Relaxed structures: Al2SnSe

Biaxial strain was applied to Al2SnSe in the (110) plane. Positive strain is tensile. Indices refer to the conventional cell of the ordered crystal (I-42d). The atoms and the rest of the lattice relaxed, so that the only stress is the imposed one.

Al2SnSe (I-42d), relaxed in r2SCAN+D3(BJ)-ATM (our DFT code):
{"group": "I-42d", "cell": {"a": 5.944, "c": 12.041}, "sites": [["Al", "8d", 0.2407, 0.75, 0.625], ["Se", "4b", 0, 0, 0.5], ["Sn", "4a", 0, 0, 0]]}

Al2SnSe (I-42d), relaxed in vdW-DF2 (SIESTA):
{"group": "I-42d", "cell": {"a": 6.217, "c": 12.619}, "sites": [["Al", "8d", 0.2459, 0.75, 0.625], ["Se", "4b", 0, 0, 0.5], ["Sn", "4a", 0, 0, 0]]}

Al2SnSe (I-42d), +1% biaxial strain in the (110) plane, relaxed in r2SCAN (our DFT code):
{"group": "Fdd2", "cell": {"a": 8.393, "b": 8.524, "c": 12.211}, "sites": [["Al", "16b", 0.0043, 0.2539, 0.8755], ["Se", "8a", 0, 0, 0.4996], ["Sn", "8a", 0, 0, 0.9994]]}

Al2SnSe (I-42d), +1% biaxial strain in the (110) plane, relaxed in PBEsol (our DFT code):
{"group": "Fdd2", "cell": {"a": 8.367, "b": 8.505, "c": 12.154}, "sites": [["Al", "16b", 0.0051, 0.2453, 0.6244], ["Se", "8a", 0, 0, 0.5005], ["Sn", "8a", 0, 0, 0.0007]]}

Al2SnSe (I-42d), +1% biaxial strain in the (110) plane, relaxed in TM (VASP):
{"group": "Fdd2", "cell": {"a": 8.334, "b": 8.467, "c": 12.099}, "sites": [["Al", "16b", 0.0057, 0.2442, 0.6244], ["Se", "8a", 0, 0, 0.5004], ["Sn", "8a", 0, 0, 0.0009]]}

Al2SnSe (I-42d), +1% biaxial strain in the (110) plane, relaxed in vdW-DF2 (SIESTA):
{"group": "Fdd2", "cell": {"a": 8.751, "b": 8.877, "c": 12.745}, "sites": [["Al", "16b", 0.0021, 0.2514, 0.8753], ["Se", "8a", 0, 0, 0.4998], ["Sn", "8a", 0, 0, 0.9996]]}

Al2SnSe (I-42d), +2% biaxial strain in the (110) plane, relaxed in r2SCAN (our DFT code):
{"group": "Fdd2", "cell": {"a": 8.35, "b": 8.608, "c": 12.332}, "sites": [["Al", "16b", 0.0043, 0.2466, 0.6241], ["Se", "8a", 0, 0, 0.5007], ["Sn", "8a", 0, 0, 0.001]]}

Al2SnSe (I-42d), +2% biaxial strain in the (110) plane, relaxed in PBEsol (our DFT code):
{"group": "Fdd2", "cell": {"a": 8.319, "b": 8.589, "c": 12.275}, "sites": [["Al", "16b", 0.005, 0.2543, 0.8761], ["Se", "8a", 0, 0, 0.4991], ["Sn", "8a", 0, 0, 0.9988]]}

Al2SnSe (I-42d), +2% biaxial strain in the (110) plane, relaxed in TM (VASP):
{"group": "Fdd2", "cell": {"a": 8.283, "b": 8.55, "c": 12.219}, "sites": [["Al", "16b", 0.0053, 0.2444, 0.6238], ["Se", "8a", 0, 0, 0.5006], ["Sn", "8a", 0, 0, 0.0018]]}

Al2SnSe (I-42d), +2% biaxial strain in the (110) plane, relaxed in vdW-DF2 (SIESTA):
{"group": "Fdd2", "cell": {"a": 8.714, "b": 8.965, "c": 12.871}, "sites": [["Al", "16b", 0.0022, 0.2493, 0.6245], ["Se", "8a", 0, 0, 0.5002], ["Sn", "8a", 0, 0, 0.0008]]}

Al2SnSe (I-42d), +3% biaxial strain in the (110) plane, relaxed in r2SCAN (our DFT code):
{"group": "Fdd2", "cell": {"a": 8.311, "b": 8.693, "c": 12.453}, "sites": [["Al", "16b", 0.0043, 0.2473, 0.6238], ["Se", "8a", 0, 0, 0.5009], ["Sn", "8a", 0, 0, 0.0014]]}

Al2SnSe (I-42d), +3% biaxial strain in the (110) plane, relaxed in PBEsol (our DFT code):
{"group": "Fdd2", "cell": {"a": 8.274, "b": 8.673, "c": 12.395}, "sites": [["Al", "16b", 0.005, 0.2462, 0.6235], ["Se", "8a", 0, 0, 0.5012], ["Sn", "8a", 0, 0, 0.0017]]}

Al2SnSe (I-42d), +3% biaxial strain in the (110) plane, relaxed in r2SCAN+D3(BJ)-ATM (our DFT code):
{"group": "Fdd2", "cell": {"a": 8.276, "b": 8.658, "c": 12.403}, "sites": [["Al", "16b", 0.0044, 0.2469, 0.6237], ["Se", "8a", 0, 0, 0.501], ["Sn", "8a", 0, 0, 0.0015]]}

Al2SnSe (I-42d), +3% biaxial strain in the (110) plane, relaxed in TM (VASP):
{"group": "Fdd2", "cell": {"a": 8.237, "b": 8.634, "c": 12.339}, "sites": [["Al", "16b", 0.0052, 0.2551, 0.8767], ["Se", "8a", 0, 0, 0.499], ["Sn", "8a", 0, 0, 0.9977]]}

Al2SnSe (I-42d), +3% biaxial strain in the (110) plane, relaxed in vdW-DF2 (SIESTA):
{"group": "Fdd2", "cell": {"a": 8.678, "b": 9.053, "c": 12.997}, "sites": [["Al", "16b", 0.0024, 0.2501, 0.6244], ["Se", "8a", 0, 0, 0.5001], ["Sn", "8a", 0, 0, 0.0011]]}

Al2SnSe (I-42d), +3% biaxial strain in the (110) plane, other dimensions held, relaxed in r2SCAN (our DFT code):
{"group": "Fdd2", "cell": {"a": 8.44, "b": 8.693, "c": 12.453}, "sites": [["Al", "16b", 0.0039, 0.2474, 0.6243], ["Se", "8a", 0, 0, 0.5005], ["Sn", "8a", 0, 0, 0.0009]]}

Al2SnSe (I-42d), +3% biaxial strain in the (110) plane, other dimensions held, relaxed in PBEsol (our DFT code):
{"group": "Fdd2", "cell": {"a": 8.42, "b": 8.673, "c": 12.395}, "sites": [["Al", "16b", 0.0046, 0.2464, 0.6242], ["Se", "8a", 0, 0, 0.5007], ["Sn", "8a", 0, 0, 0.001]]}

Al2SnSe (I-42d), +3% biaxial strain in the (110) plane, other dimensions held, relaxed in TM (VASP):
{"group": "Fdd2", "cell": {"a": 8.383, "b": 8.634, "c": 12.339}, "sites": [["Al", "16b", 0.0046, 0.2549, 0.876], ["Se", "8a", 0, 0, 0.4997], ["Sn", "8a", 0, 0, 0.9982]]}

Al2SnSe (I-42d), +3% biaxial strain in the (110) plane, other dimensions held, relaxed in vdW-DF2 (SIESTA):
{"group": "Fdd2", "cell": {"a": 8.789, "b": 9.053, "c": 12.997}, "sites": [["Al", "16b", 0.002, 0.2499, 0.6246], ["Se", "8a", 0, 0, 0.5], ["Sn", "8a", 0, 0, 0.0007]]}
